Crystal record: VMoSi4 (F222)

This crystal was built from TiMoSi4 (F222; itself made from TiSi2 by substitution) by replacing Ti by V.

Method
The geometry is from PBEsol (VASP, 500 eV cutoff) under symmetry constraints. Values from the machine-learned potential MACE-MPA-0 follow a separate relaxation.

Computing times, on virtual CPUs of a shared server
Method | k-points | One run
PBEsol (VASP) | 10×10×10 | 3.1 min on 1 CPU
MACE-MPA-0 | n/a | under 1 s on 1 CPU
One run is the wall time to compute the 6-atom cell from scratch, at fixed geometry with those k-points, plus any analysis of its bands, orbitals and charges, which differs between methods.

The density of states is a broadened average over interpolated bands, and can be 20% or more from the value at the Fermi level itself.

Structure
{"space_group": "F222 (No. 22)", "abc_angstrom": [4.535, 8.049, 8.502], "angles": [90, 90, 90], "sites": [["Si", "8f", 0, 0.1571, 0], ["Si", "8i", 0.25, 0.0863, 0.25], ["V", "4b", 0, 0, 0.5], ["Mo", "4d", 0.25, 0.25, 0.75]]}

Stability
At 0 K, MACE-MPA-0 finds no imaginary vibration in a supercell of 48 atoms.

Properties
Formation energy (eV/atom): PBEsol gives −0.537, MACE-MPA-0 gives −0.471
Volume per atom (Å³): PBEsol gives 12.93, MACE-MPA-0 gives 13.03
Bulk modulus (GPa): MACE-MPA-0 gives 217
Density of states at E_F (states/eV per atom): PBEsol gives 0.54

It has no band gap in PBEsol, and the states at the Fermi level are mainly V d and Mo d.